Crystal record: AgAsSe (P21/m)

The starting structure is a calculated one from the Alexandria database (agm005681983).

We optimised the atoms and lattice with plane-wave r2SCAN in VASP, keeping the symmetry. For comparison we relaxed it with PBEsol (GPAW) and the machine-learned potential SevenNet-0.

Computing times, on virtual CPUs of a shared AMD EPYC server
Method | k-points | One run
r2SCAN (VASP) | 9×9×4 | not given
r2SCAN (GPAW) | 9×9×4 | 6.6 min on 8 CPUs
PBEsol (GPAW) | 9×9×4 | 2.5 min on 6 CPUs
MS0 (VASP) | 9×9×4 | not given
HSE06 (VASP) | 8×8×4 | not given
SevenNet-0 | n/a | under 1 s on 1 CPU
One run is the wall time to compute the 6-atom cell from scratch, at fixed geometry with those k-points, plus any analysis of its bands, orbitals and charges, which differs between methods. HSE06 (VASP) takes its exact exchange from every second k-point along each axis.

A machine-learned potential finds that this structure, once disturbed, distorts and gains at least 15 meV per atom.

Formation energy (eV/atom): r2SCAN gives −0.071, PBEsol gives −0.018, SevenNet-0 gives −0.048
Volume per atom (Å³): r2SCAN gives 21.54, PBEsol gives 20.23, SevenNet-0 gives 22.56
Bulk modulus (GPa): SevenNet-0 gives 46

It has no band gap in r2SCAN. It has none in HSE06 either.

At 0 K, SevenNet-0 finds it unstable, with imaginary vibration in a supercell of 24 atoms (down to 38i cm⁻¹).

data_AgAsSe
_symmetry_space_group_name_H-M 'P21/m'
_symmetry_Int_Tables_number 11
_cell_length_a 4.112
_cell_length_b 3.872
_cell_length_c 8.16
_cell_angle_alpha 90
_cell_angle_beta 96.01
_cell_angle_gamma 90
loop_
_atom_site_label
_atom_site_fract_x
_atom_site_fract_y
_atom_site_fract_z
As1 0.3062 0.25 0.0137
Se1 0.3854 0.25 0.3118
Ag1 0.089 0.25 0.6385